Relaxed structures: GaP

The amount of Bi in GaP was varied, by putting it in place of one Ga atom in cells of 48, 32 and 16 atoms. In each cell the atoms and the lattice relaxed.

GaP (P63mc), relaxed in r2SCAN+D3(BJ)-ATM:
{"group": "P6_3mc", "cell": {"a": 3.829, "c": 6.317}, "sites": [["Ga", "2b", "1/3", "2/3", 0.4999], ["P", "2b", "1/3", "2/3", 0.1261]]}

Bi substituting for Ga in GaP (P63mc), 4.17% Bi, relaxed in HSE06:
{"group": "R3", "cell": {"a": 13.46, "c": 19.118}, "sites": [["Bi", "3a", 0, 0, 0.4949], ["Ga", "3a", 0, 0, 0.169], ["Ga", "3a", 0, 0, 0.8331], ["Ga", "9b", 0, 0.8344, 0.0007], ["Ga", "9b", 0.0001, 0.8291, 0.3306], ["Ga", "9b", 0.0001, 0.4993, 0.4999], ["Ga", "9b", 0.0003, 0.3335, 0.3333], ["Ga", "9b", 0.0066, 0.503, 0.8326], ["Ga", "9b", 0.1645, 0.6668, 0.3352], ["Ga", "9b", 0.1698, 0.8298, 0.5012], ["P", "3a", 0, 0, 0.2947], ["P", "3a", 0, 0, 0.6359], ["P", "3a", 0, 0, 0.958], ["P", "9b", 0.0001, 0.3342, 0.1246], ["P", "9b", 0.0003, 0.8078, 0.4524], ["P", "9b", 0.0018, 0.5, 0.6243], ["P", "9b", 0.0026, 0.8363, 0.7927], ["P", "9b", 0.1651, 0.1621, 0.1255], ["P", "9b", 0.1666, 0.8328, 0.6256], ["P", "9b", 0.1667, 0.3348, 0.2901]]}

Bi substituting for Ga in GaP (P63mc), 4.17% Bi, relaxed in PBEsol:
{"group": "R3", "cell": {"a": 13.386, "c": 19.032}, "sites": [["Bi", "3a", 0, 0, 0.6613], ["Ga", "3a", 0, 0, 0.3358], ["Ga", "3a", 0, 0, 0.9997], ["Ga", "9b", 0.0001, 0.4995, 0.6666], ["Ga", "9b", 0.0001, 0.8344, 0.1674], ["Ga", "9b", 0.0001, 0.8292, 0.497], ["Ga", "9b", 0.0003, 0.3335, 0.5], ["Ga", "9b", 0.0065, 0.5026, 0.9993], ["Ga", "9b", 0.1644, 0.6669, 0.502], ["Ga", "9b", 0.1698, 0.3399, 0.6681], ["P", "3a", 0, 0, 0.1246], ["P", "3a", 0, 0, 0.4614], ["P", "3a", 0, 0, 0.8029], ["P", "9b", 0.0004, 0.8072, 0.6187], ["P", "9b", 0.0008, 0.3334, 0.6246], ["P", "9b", 0.0019, 0.5, 0.7909], ["P", "9b", 0.0025, 0.8361, 0.9594], ["P", "9b", 0.1651, 0.1622, 0.2922], ["P", "9b", 0.1666, 0.8328, 0.7924], ["P", "9b", 0.1667, 0.3349, 0.4567]]}

Bi substituting for Ga in GaP (P63mc), 4.17% Bi, relaxed in r2SCAN:
{"group": "R3", "cell": {"a": 13.422, "c": 19.098}, "sites": [["Bi", "3a", 0, 0, 0.662], ["Ga", "3a", 0, 0, 0.3356], ["Ga", "3a", 0, 0, 0.9999], ["Ga", "9b", 0, 0.8344, 0.1674], ["Ga", "9b", 0.0001, 0.4993, 0.6666], ["Ga", "9b", 0.0001, 0.8291, 0.4971], ["Ga", "9b", 0.0004, 0.3335, 0.5], ["Ga", "9b", 0.0065, 0.5029, 0.9993], ["Ga", "9b", 0.1645, 0.6668, 0.5022], ["Ga", "9b", 0.1697, 0.8299, 0.6679], ["P", "3a", 0, 0, 0.1247], ["P", "3a", 0, 0, 0.4612], ["P", "3a", 0, 0, 0.8034], ["P", "9b", 0.0001, 0.3342, 0.2912], ["P", "9b", 0.0004, 0.8075, 0.6187], ["P", "9b", 0.0018, 0.5, 0.7908], ["P", "9b", 0.0026, 0.8362, 0.9595], ["P", "9b", 0.1651, 0.1621, 0.2921], ["P", "9b", 0.1665, 0.8329, 0.7923], ["P", "9b", 0.1668, 0.3349, 0.4566]]}

Bi substituting for Ga in GaP (P63mc), 4.17% Bi, relaxed in r2SCAN+D3(BJ)-ATM:
{"group": "R3", "cell": {"a": 13.377, "c": 19.033}, "sites": [["Bi", "3a", 0, 0, 0.495], ["Ga", "3a", 0, 0, 0.1691], ["Ga", "3a", 0, 0, 0.8333], ["Ga", "9b", 0, 0.8344, 0.0008], ["Ga", "9b", 0.0001, 0.4993, 0.5], ["Ga", "9b", 0.0001, 0.8291, 0.3304], ["Ga", "9b", 0.0004, 0.3335, 0.3333], ["Ga", "9b", 0.0065, 0.5029, 0.8326], ["Ga", "9b", 0.1645, 0.6668, 0.3355], ["Ga", "9b", 0.1698, 0.8299, 0.5014], ["P", "3a", 0, 0, 0.2947], ["P", "3a", 0, 0, 0.6365], ["P", "3a", 0, 0, 0.958], ["P", "9b", 0.0001, 0.3342, 0.1245], ["P", "9b", 0.0004, 0.8072, 0.452], ["P", "9b", 0.0019, 0.5, 0.6241], ["P", "9b", 0.0026, 0.8363, 0.7928], ["P", "9b", 0.165, 0.162, 0.1255], ["P", "9b", 0.1665, 0.8328, 0.6257], ["P", "9b", 0.1668, 0.335, 0.2899]]}

Bi substituting for Ga in GaP (P63mc), 6.25% Bi, relaxed in HSE06:
32
Lattice="0 6.7731 -6.4018 0 -6.7594 -6.3874 -7.7836 0.0068 -6.3946" pbc="T T T"
P -7.755 2.287 -16.807
Ga -7.745 -2.268 -16.047
Ga -5.838 1.136 -15.989
P -7.539 -2.427 -13.703
P -5.884 1.105 -13.602
P -3.907 -2.193 -13.539
P -7.768 4.573 -13.547
Ga -7.732 -4.571 -12.783
Ga -5.837 -1.108 -12.78
Ga -1.946 -1.111 -12.764
Ga -3.944 2.195 -12.79
Ga -7.748 2.339 -12.789
P -3.887 -4.528 -10.401
P -5.86 -1.112 -10.403
P -3.921 2.281 -10.413
P -5.815 5.654 -10.41
P -1.946 -1.108 -10.349
Ga -3.93 -2.275 -9.652
Ga -1.946 1.204 -9.658
Ga -5.837 1.129 -9.595
Ga -7.751 -2.263 -9.523
Ga -3.924 4.504 -9.531
P -4.136 -2.434 -7.309
P -1.946 1.511 -7.333
P -5.792 1.099 -7.208
P -1.946 -5.627 -7.148
Bi -1.946 -1.093 -6.463
Ga -5.838 -1.114 -6.386
Ga -3.928 2.332 -6.395
P -0.005 2.232 -4.014
P -1.946 -1.144 -3.75
Ga -1.946 1.144 -3.146

Bi substituting for Ga in GaP (P63mc), 6.25% Bi, relaxed in PBEsol:
32
Lattice="0 6.736 -6.3712 0 -6.7228 -6.3573 -7.7423 0.0066 -6.3643" pbc="T T T"
P -7.713 2.275 -16.727
Ga -7.704 -2.256 -15.976
Ga -5.807 1.13 -15.912
P -7.49 -2.42 -13.646
P -3.889 -2.181 -13.474
P -5.851 1.101 -13.538
P -7.725 4.548 -13.481
Ga -7.694 -4.549 -12.719
Ga -5.81 -1.098 -12.717
Ga -1.936 -1.108 -12.703
Ga -3.92 2.181 -12.726
Ga -7.701 2.326 -12.725
P -3.866 -4.505 -10.351
P -5.831 -1.105 -10.353
P -3.901 2.268 -10.363
P -5.783 5.624 -10.36
P -1.936 -1.102 -10.3
Ga -3.909 -2.263 -9.612
Ga -1.936 1.195 -9.616
Ga -7.708 -2.252 -9.476
Ga -5.806 1.124 -9.548
Ga -3.906 4.477 -9.483
P -4.124 -2.427 -7.282
P -1.936 1.512 -7.301
P -5.762 1.094 -7.174
P -1.936 -5.599 -7.113
Ga -5.804 -1.104 -6.353
Bi -1.936 -1.086 -6.438
Ga -3.912 2.32 -6.361
P -0.005 2.218 -3.994
P -1.936 -1.139 -3.727
Ga -1.936 1.138 -3.129

Bi substituting for Ga in GaP (P63mc), 6.25% Bi, relaxed in r2SCAN:
32
Lattice="0 6.754 -6.3959 0 -6.7403 -6.3814 -7.7633 0.0068 -6.3887" pbc="T T T"
P -7.733 2.282 -16.794
Ga -7.724 -2.263 -16.033
Ga -5.823 1.132 -15.974
P -7.513 -2.423 -13.697
P -5.869 1.102 -13.591
P -3.898 -2.187 -13.526
P -7.747 4.56 -13.533
Ga -7.711 -4.557 -12.77
Ga -5.823 -1.104 -12.768
Ga -3.934 2.19 -12.778
Ga -7.727 2.332 -12.777
Ga -1.941 -1.108 -12.749
P -3.876 -4.517 -10.394
P -5.846 -1.109 -10.396
P -3.911 2.275 -10.405
P -5.799 5.638 -10.403
P -1.941 -1.105 -10.34
Ga -1.941 1.202 -9.651
Ga -3.921 -2.27 -9.645
Ga -5.822 1.125 -9.586
Ga -7.73 -2.256 -9.511
Ga -3.915 4.491 -9.518
P -4.132 -2.43 -7.309
P -1.941 1.514 -7.332
P -5.776 1.095 -7.203
P -1.941 -5.609 -7.14
Bi -1.941 -1.089 -6.451
Ga -5.822 -1.111 -6.379
Ga -3.918 2.325 -6.388
P -0.006 2.223 -4.012
P -1.941 -1.141 -3.732
Ga -1.941 1.141 -3.139

Bi substituting for Ga in GaP (P63mc), 6.25% Bi, relaxed in r2SCAN+D3(BJ)-ATM:
32
Lattice="0 6.7323 -6.3743 0 -6.7176 -6.3588 -7.7356 0.0073 -6.3665" pbc="T T T"
P -7.705 2.276 -16.736
Ga -7.697 -2.254 -15.978
Ga -5.802 1.129 -15.919
P -7.486 -2.416 -13.65
P -3.885 -2.177 -13.478
P -5.849 1.099 -13.545
P -7.718 4.548 -13.485
Ga -7.684 -4.543 -12.725
Ga -5.804 -1.099 -12.723
Ga -1.934 -1.104 -12.704
Ga -3.92 2.182 -12.733
Ga -7.698 2.327 -12.732
P -3.862 -4.502 -10.357
P -5.825 -1.105 -10.359
P -3.898 2.269 -10.369
P -5.778 5.62 -10.367
P -1.934 -1.1 -10.303
Ga -3.906 -2.262 -9.612
Ga -5.801 1.122 -9.552
Ga -1.934 1.199 -9.618
Ga -7.702 -2.249 -9.477
Ga -3.902 4.476 -9.485
P -4.117 -2.423 -7.283
P -1.934 1.517 -7.309
P -5.755 1.091 -7.178
P -1.934 -5.592 -7.115
Ga -5.799 -1.106 -6.356
Bi -1.934 -1.081 -6.433
Ga -3.906 2.319 -6.365
P -0.006 2.216 -3.998
P -1.934 -1.139 -3.722
Ga -1.934 1.136 -3.129

Bi substituting for Ga in GaP (P63mc), 12.5% Bi, relaxed in HSE06:
16
Lattice="2.0816 3.2716 -6.5543 -1.7925 -3.4385 -6.5543 -7.7944 0.0267 0.1757" pbc="T T T"
P -1.741 -1.232 -10.655
P -5.643 -1.11 -10.615
Ga -1.872 0.985 -9.725
Ga -5.749 1.082 -9.596
P -7.214 -2.545 -7.594
P -3.753 -2.281 -7.324
P -1.838 1.036 -7.324
P -5.717 1.064 -7.188
Ga -5.664 -1.201 -6.459
Ga -3.729 2.15 -6.459
Ga 0.098 2.18 -6.546
Bi -1.495 -1.374 -6.342
P -5.879 -1.185 -4.061
P -2.046 -1.055 -3.679
Ga -5.722 1.067 -3.331
Ga -1.934 1.212 -3.17

Bi substituting for Ga in GaP (P63mc), 12.5% Bi, relaxed in PBEsol:
16
Lattice="2.0346 3.2827 -6.4754 -1.8256 -3.4034 -6.4754 -7.7485 0.0162 0.1271" pbc="T T T"
P -1.847 -1.162 -10.517
P -5.714 -1.066 -10.494
Ga -1.943 1.049 -9.614
Ga -5.803 1.121 -9.521
P -6.947 -2.675 -7.597
P -3.76 -2.238 -7.236
P -1.872 1.032 -7.236
P -5.762 1.098 -7.134
Ga 0.022 2.216 -6.46
Ga -5.668 -1.144 -6.385
Ga -3.773 2.137 -6.385
Bi -1.412 -1.414 -6.338
P -5.898 -1.144 -4.019
P -2.072 -1.032 -3.737
Ga -5.778 1.107 -3.303
Ga -1.984 1.218 -3.139

Bi substituting for Ga in GaP (P63mc), 12.5% Bi, relaxed in r2SCAN:
16
Lattice="2.0732 3.2679 -6.5476 -1.7934 -3.4294 -6.5476 -7.7854 0.0301 0.1701" pbc="T T T"
P -1.746 -1.225 -10.643
P -5.642 -1.104 -10.608
Ga -1.876 0.991 -9.717
Ga -5.745 1.085 -9.588
P -7.203 -2.538 -7.591
P -3.763 -2.276 -7.324
P -1.844 1.048 -7.324
P -5.718 1.069 -7.185
Ga -5.661 -1.192 -6.456
Ga -3.731 2.15 -6.456
Ga 0.089 2.181 -6.537
Bi -1.495 -1.369 -6.341
P -5.872 -1.178 -4.06
P -2.041 -1.054 -3.673
Ga -5.721 1.07 -3.329
Ga -1.936 1.21 -3.169

Bi substituting for Ga in GaP (P63mc), 12.5% Bi, relaxed in r2SCAN+D3(BJ)-ATM:
16
Lattice="2.07 3.2525 -6.5237 -1.7818 -3.4189 -6.5237 -7.7508 0.0273 0.1753" pbc="T T T"
P -1.735 -1.222 -10.606
P -5.615 -1.097 -10.566
Ga -1.868 0.981 -9.677
Ga -5.722 1.08 -9.545
P -7.145 -2.546 -7.57
P -3.73 -2.267 -7.292
P -1.828 1.028 -7.292
P -5.69 1.061 -7.152
Ga 0.092 2.171 -6.513
Ga -5.626 -1.191 -6.427
Ga -3.707 2.132 -6.427
Bi -1.462 -1.38 -6.31
P -5.853 -1.177 -4.043
P -2.042 -1.045 -3.662
Ga -5.696 1.065 -3.318
Ga -1.928 1.211 -3.153
